CdHg2ZnS4 (I-42m)

The starting structure is a calculated one from the Alexandria database (agm004872496).

We optimised the atoms and lattice with plane-wave HSE06 in our DFT code, keeping the symmetry. For comparison we relaxed it with r2SCAN (our DFT code) and r2SCAN+rVV10+SOC (our DFT code).

Computing times, on virtual CPUs of a shared Intel Xeon server
Method | k-points | One run
HSE06 (our DFT code) | 4×4×4 | 2 min on 2 CPUs
r2SCAN (our DFT code) | 6×6×6 | 2.1 min on 1 CPU
r2SCAN+rVV10+SOC (our DFT code) | 6×6×6 | 2.4 min on 2 CPUs
mBEEF (VASP) | 6×6×6 | not given
PBEsol0+SOC (our DFT code) | 3×3×3 | 3.1 min on 4 CPUs
One run is the wall time to compute the 8-atom cell from scratch, at fixed geometry with those k-points, plus any analysis of its bands, orbitals and charges, which differs between methods. Semilocal runs correct the energies, forces and stresses of HSE06 (our DFT code) and PBEsol0+SOC (our DFT code) for a coarse k-mesh, and a single run's time leaves them out.

The formation energy's elemental references include the S8 molecule.

The crystal is tetragonal (I-42m). Its primitive cell in POSCAR format:
CdHg2ZnS4
1.0
-2.8967 2.8967 5.7647
2.8967 -2.8967 5.7647
2.8967 2.8967 -5.7647
S Zn Cd Hg
4 1 1 2
Direct
0.1463 0.6185 0
0.3815 0.3815 0.5278
0.6185 0.1463 0
0.8537 0.8537 0.4722
0.5 0.5 0
0 0 0
0.25 0.75 0.5
0.75 0.25 0.5

Property | Method and value
Band gap (eV) | HSE06 gives 1.36, r2SCAN gives 0.76, r2SCAN+rVV10+SOC gives 0.75
Formation energy (eV/atom) | HSE06 gives −0.557, r2SCAN gives −0.562, r2SCAN+rVV10+SOC gives −0.599
Volume per atom (Å³) | HSE06 gives 24.19, r2SCAN gives 24.06, r2SCAN+rVV10+SOC gives 23.57
Harmonic-mean electron mass (m_e) | r2SCAN gives 0.092

In HSE06 the gap is direct. The hybrid PBEsol0+SOC in our DFT code disagrees on the band gap, giving 1.99 eV. All-electron PBEsol in the program FLEUR disagrees on the band gap, giving 0.28 eV.

At 0 K, HSE06 finds no imaginary vibration at the zone centre, though local-orbital optB88-vdW in the program SIESTA finds a vibration that is very soft or unstable.